Relaxed structures: Sr2CuO4

In Sr2CuO4, every Cu atom was replaced by Ag or Au. Each began in the structure of Sr2CuO4, and the atoms and the lattice relaxed within its symmetry.

Sr2CuO4 (I4/mmm), relaxed in PBEsol+D3(BJ) (VASP):
{"group": "I4/mmm", "cell": {"a": 3.811, "c": 12.101}, "sites": [["Cu", "2a", 0, 0, 0], ["O", "4c", 0, 0.5, 0], ["O", "4e", 0, 0, 0.1578], ["Sr", "4e", 0, 0, 0.3586]]}

Sr2CuO4 (I4/mmm), relaxed in r2SCAN+rVV10 (our DFT code):
{"group": "I4/mmm", "cell": {"a": 3.835, "c": 12.209}, "sites": [["Cu", "2a", 0, 0, 0], ["O", "4c", 0, 0.5, 0], ["O", "4e", 0, 0, 0.1563], ["Sr", "4e", 0, 0, 0.359]]}

Sr2CuO4 (I4/mmm), relaxed in MS-PBEl (VASP):
{"group": "I4/mmm", "cell": {"a": 3.902, "c": 12.386}, "sites": [["Cu", "2a", 0, 0, 0], ["O", "4c", 0, 0.5, 0], ["O", "4e", 0, 0, 0.1561], ["Sr", "4e", 0, 0, 0.3599]]}

Sr2CuO4 (I4/mmm), relaxed in HISS (our DFT code):
{"group": "I4/mmm", "cell": {"a": 3.842, "c": 12.111}, "sites": [["Cu", "2a", 0, 0, 0], ["O", "4c", 0, 0.5, 0], ["O", "4e", 0, 0, 0.1539], ["Sr", "4e", 0, 0, 0.3592]]}

Sr2AgO4 (I4/mmm), unstable to distortion according to a learned potential, relaxed in r2SCAN (our DFT code):
{"group": "I4/mmm", "cell": {"a": 4.047, "c": 12.374}, "sites": [["Ag", "2a", 0, 0, 0], ["O", "4c", 0, 0.5, 0], ["O", "4e", 0, 0, 0.164], ["Sr", "4e", 0, 0, 0.3589]]}

Sr2AgO4 (I4/mmm), unstable to distortion according to a learned potential, relaxed in PBEsol (our DFT code):
{"group": "I4/mmm", "cell": {"a": 4.03, "c": 12.262}, "sites": [["Ag", "2a", 0, 0, 0], ["O", "4c", 0, 0.5, 0], ["O", "4e", 0, 0, 0.1646], ["Sr", "4e", 0, 0, 0.3588]]}

Sr2AgO4 (I4/mmm), unstable to distortion according to a learned potential, relaxed in r2SCAN+rVV10 (our DFT code):
{"group": "I4/mmm", "cell": {"a": 4.029, "c": 12.338}, "sites": [["Ag", "2a", 0, 0, 0], ["O", "4c", 0, 0.5, 0], ["O", "4e", 0, 0, 0.1641], ["Sr", "4e", 0, 0, 0.3588]]}

Sr2AgO4 (I4/mmm), unstable to distortion according to a learned potential, relaxed in MS-PBEl (VASP):
{"group": "I4/mmm", "cell": {"a": 4.093, "c": 12.486}, "sites": [["Ag", "2a", 0, 0, 0], ["O", "4c", 0, 0.5, 0], ["O", "4e", 0, 0, 0.1635], ["Sr", "4e", 0, 0, 0.3591]]}

Sr2AgO4 (I4/mmm), unstable to distortion according to a learned potential, relaxed in HSE06 (our DFT code):
{"group": "I4/mmm", "cell": {"a": 4.049, "c": 12.297}, "sites": [["Ag", "2a", 0, 0, 0], ["O", "4c", 0, 0.5, 0], ["O", "4e", 0, 0, 0.163], ["Sr", "4e", 0, 0, 0.3589]]}

Sr2AgO4 (I4/mmm), unstable to distortion according to a learned potential, relaxed in HISS (our DFT code):
{"group": "I4/mmm", "cell": {"a": 4.025, "c": 12.241}, "sites": [["Ag", "2a", 0, 0, 0], ["O", "4c", 0, 0.5, 0], ["O", "4e", 0, 0, 0.162], ["Sr", "4e", 0, 0, 0.3587]]}

Sr2AgO4 (I4/mmm), unstable to distortion according to a learned potential, relaxed in LDA (SIESTA):
{"group": "I4/mmm", "cell": {"a": 4.0, "c": 12.216}, "sites": [["Ag", "2a", 0, 0, 0], ["O", "4c", 0, 0.5, 0], ["O", "4e", 0, 0, 0.1655], ["Sr", "4e", 0, 0, 0.3594]]}

Sr2AuO4 (I4/mmm), unstable to distortion according to a learned potential, relaxed in PBEsol (our DFT code):
{"group": "I4/mmm", "cell": {"a": 4.084, "c": 12.223}, "sites": [["Au", "2a", 0, 0, 0], ["O", "4c", 0, 0.5, 0], ["O", "4e", 0, 0, 0.165], ["Sr", "4e", 0, 0, 0.3581]]}

Sr2AuO4 (I4/mmm), unstable to distortion according to a learned potential, relaxed in PBEsol+D3(BJ) (VASP):
{"group": "I4/mmm", "cell": {"a": 4.055, "c": 12.18}, "sites": [["Au", "2a", 0, 0, 0], ["O", "4c", 0, 0.5, 0], ["O", "4e", 0, 0, 0.1653], ["Sr", "4e", 0, 0, 0.358]]}

Sr2AuO4 (I4/mmm), unstable to distortion according to a learned potential, relaxed in r2SCAN+rVV10 (our DFT code):
{"group": "I4/mmm", "cell": {"a": 4.084, "c": 12.288}, "sites": [["Au", "2a", 0, 0, 0], ["O", "4c", 0, 0.5, 0], ["O", "4e", 0, 0, 0.1646], ["Sr", "4e", 0, 0, 0.3583]]}

Sr2AuO4 (I4/mmm), unstable to distortion according to a learned potential, relaxed in MS-PBEl (VASP):
{"group": "I4/mmm", "cell": {"a": 4.144, "c": 12.43}, "sites": [["Au", "2a", 0, 0, 0], ["O", "4c", 0, 0.5, 0], ["O", "4e", 0, 0, 0.164], ["Sr", "4e", 0, 0, 0.3585]]}

Sr2AuO4 (I4/mmm), unstable to distortion according to a learned potential, relaxed in HSE06 (our DFT code):
{"group": "I4/mmm", "cell": {"a": 4.1, "c": 12.255}, "sites": [["Au", "2a", 0, 0, 0], ["O", "4c", 0, 0.5, 0], ["O", "4e", 0, 0, 0.1636], ["Sr", "4e", 0, 0, 0.3581]]}

Sr2AuO4 (I4/mmm), unstable to distortion according to a learned potential, relaxed in HISS (our DFT code):
{"group": "I4/mmm", "cell": {"a": 4.076, "c": 12.207}, "sites": [["Au", "2a", 0, 0, 0], ["O", "4c", 0, 0.5, 0], ["O", "4e", 0, 0, 0.1627], ["Sr", "4e", 0, 0, 0.358]]}

Sr2AuO4 (I4/mmm), unstable to distortion according to a learned potential, relaxed in LDA (SIESTA):
{"group": "I4/mmm", "cell": {"a": 4.052, "c": 12.181}, "sites": [["Au", "2a", 0, 0, 0], ["O", "4c", 0, 0.5, 0], ["O", "4e", 0, 0, 0.1659], ["Sr", "4e", 0, 0, 0.3587]]}

Sr2AuO4 (I4/mmm), held on the lattice of Sr2CuO4, relaxed in r2SCAN (our DFT code):
{"group": "I4/mmm", "cell": {"a": 3.851, "c": 12.248}, "sites": [["Au", "2a", 0, 0, 0], ["O", "4c", 0, 0.5, 0], ["O", "4e", 0, 0, 0.1656], ["Sr", "4e", 0, 0, 0.3564]]}

Sr2AuO4 (I4/mmm), held on the lattice of Sr2CuO4, relaxed in PBEsol (our DFT code):
{"group": "I4/mmm", "cell": {"a": 3.839, "c": 12.149}, "sites": [["Au", "2a", 0, 0, 0], ["O", "4c", 0, 0.5, 0], ["O", "4e", 0, 0, 0.1661], ["Sr", "4e", 0, 0, 0.3563]]}

Sr2AuO4 (I4/mmm), held on the lattice of Sr2CuO4, relaxed in r2SCAN+rVV10 (our DFT code):
{"group": "I4/mmm", "cell": {"a": 3.835, "c": 12.209}, "sites": [["Au", "2a", 0, 0, 0], ["O", "4c", 0, 0.5, 0], ["O", "4e", 0, 0, 0.1658], ["Sr", "4e", 0, 0, 0.3563]]}

Sr2AuO4 (I4/mmm), held on the lattice of Sr2CuO4, relaxed in MS-PBEl (VASP):
{"group": "I4/mmm", "cell": {"a": 3.902, "c": 12.387}, "sites": [["Au", "2a", 0, 0, 0], ["O", "4c", 0, 0.5, 0], ["O", "4e", 0, 0, 0.1648], ["Sr", "4e", 0, 0, 0.3568]]}

Sr2AuO4 (I4/mmm), held on the lattice of Sr2CuO4, relaxed in HSE06 (our DFT code):
{"group": "I4/mmm", "cell": {"a": 3.862, "c": 12.173}, "sites": [["Au", "2a", 0, 0, 0], ["O", "4c", 0, 0.5, 0], ["O", "4e", 0, 0, 0.1648], ["Sr", "4e", 0, 0, 0.3564]]}

Sr2AuO4 (I4/mmm), held on the lattice of Sr2CuO4, relaxed in HISS (our DFT code):
{"group": "I4/mmm", "cell": {"a": 3.842, "c": 12.113}, "sites": [["Au", "2a", 0, 0, 0], ["O", "4c", 0, 0.5, 0], ["O", "4e", 0, 0, 0.1639], ["Sr", "4e", 0, 0, 0.3563]]}

Sr2AuO4 (I4/mmm), held on the lattice of Sr2CuO4, relaxed in LDA (SIESTA):
{"group": "I4/mmm", "cell": {"a": 3.794, "c": 12.087}, "sites": [["Au", "2a", 0, 0, 0], ["O", "4c", 0, 0.5, 0], ["O", "4e", 0, 0, 0.1674], ["Sr", "4e", 0, 0, 0.3563]]}
